Computed properties of CdGa5 (P-6m2)

CdGa5 was modelled from MgGa5 (P-6m2) by replacing Mg by Cd.

PBEsol: plane-wave DFT (Quantum ESPRESSO), gave the structure
PET-MAD-S 1.6: machine-learned potential, relaxed for itself
LDA: plane-wave DFT (GPAW), relaxed for itself

Computing times, on virtual CPUs of a shared AMD EPYC server
Method | k-points | One run
PBEsol (Quantum ESPRESSO) | 14×14×3 | 92 s on 8 CPUs
LDA (GPAW) | 14×14×3 | not given
PET-MAD-S 1.6 | n/a | under 1 s on 1 CPU
One run is the wall time to compute the 6-atom cell from scratch, at fixed geometry with those k-points, plus any analysis of its bands, orbitals and charges, which differs between methods.

A machine-learned potential finds that this structure, once disturbed, distorts and gains at least 16 meV per atom. The density of states is a broadened average over interpolated bands, and can be 20% or more from the value at the Fermi level itself.

The crystal is hexagonal (P-6m2). Its primitive cell in JSON:
{"lattice_angstrom": [[2.9239, 0.0, 0.0], [-1.462, 2.5322, 0.0], [0.0, 0.0, 14.9547]], "species": ["Cd", "Ga", "Ga", "Ga", "Ga", "Ga"], "fractional": [[0.0, 0.0, 0.0], [0.6667, 0.3333, 0.8223], [0.0, 0.0, 0.6604], [0.6667, 0.3333, 0.5], [0.0, 0.0, 0.3396], [0.6667, 0.3333, 0.1777]]}

Method | Formation energy (eV/atom) | Volume per atom (Å³) | Density of states at E_F (states/eV per atom)
PBEsol | 0.037 | 18.45 | 0.35
PET-MAD-S 1.6 | 0.144 | 18.71 | n/a
LDA | n/a | 17.92 | 0.35

It has no band gap in PBEsol, and the states at the Fermi level are mainly Ga p and Ga s.

At 0 K, PET-MAD-S 1.6 finds a vibration that is very soft or unstable. In PBEsol it is unstable against its elements.